Relaxed structures: Sc4Sb3Te

In Sc4Sb3Te, a fraction x of the Sc atoms was replaced by Y. Every composition used one cell of 8 atoms with 4 of these sites, and the atoms and the lattice relaxed.

Sc4Sb3Te (Cmmm), relaxed in PBEsol (VASP):
{"group": "Cmmm", "cell": {"a": 8.215, "b": 11.617, "c": 4.107}, "sites": [["Sb", "2c", 0, 0.5, 0.5], ["Sb", "4e", 0.25, 0.25, 0], ["Sc", "4g", 0.2441, 0.5, 0], ["Sc", "4j", 0, 0.2525, 0.5], ["Te", "2d", 0, 0, 0.5]]}

YSc3Sb3Te (Amm2), relaxed in PBEsol (VASP):
{"group": "Amm2", "cell": {"a": 4.162, "b": 11.788, "c": 8.323}, "sites": [["Sb", "2b", 0.5, 0, 0.5101], ["Sb", "4d", 0, 0.2449, 0.7504], ["Sc", "2a", 0, 0, 0.7446], ["Sc", "4e", 0.5, 0.2465, 0.5005], ["Te", "2b", 0.5, 0, 0.9896], ["Y", "2a", 0, 0, 0.2541]]}

Y2Sc2Sb3Te (Cmmm), relaxed in PBEsol (VASP):
{"group": "Cmmm", "cell": {"a": 8.465, "b": 11.931, "c": 4.231}, "sites": [["Sb", "2c", 0, 0.5, 0.5], ["Sb", "4e", 0.25, 0.25, 0], ["Sc", "4g", 0.2406, 0.5, 0], ["Te", "2d", 0, 0, 0.5], ["Y", "4j", 0, 0.2511, 0.5]]}

Y3ScSb3Te (Amm2), relaxed in PBEsol (VASP):
{"group": "Amm2", "cell": {"a": 4.274, "b": 12.071, "c": 8.548}, "sites": [["Sb", "2b", 0.5, 0, 0.4902], ["Sb", "4d", 0, 0.245, 0.2496], ["Sc", "2a", 0, 0, 0.2584], ["Te", "2b", 0.5, 0, 0.0097], ["Y", "2a", 0, 0, 0.7434], ["Y", "4e", 0.5, 0.2482, 0.4995]]}

Y4Sb3Te (Cmmm), relaxed in PBEsol (VASP):
{"group": "Cmmm", "cell": {"a": 8.641, "b": 12.224, "c": 4.323}, "sites": [["Sb", "2c", 0, 0.5, 0.5], ["Sb", "4e", 0.25, 0.25, 0], ["Te", "2d", 0, 0, 0.5], ["Y", "4g", 0.244, 0.5, 0], ["Y", "4j", 0, 0.2527, 0.5]]}
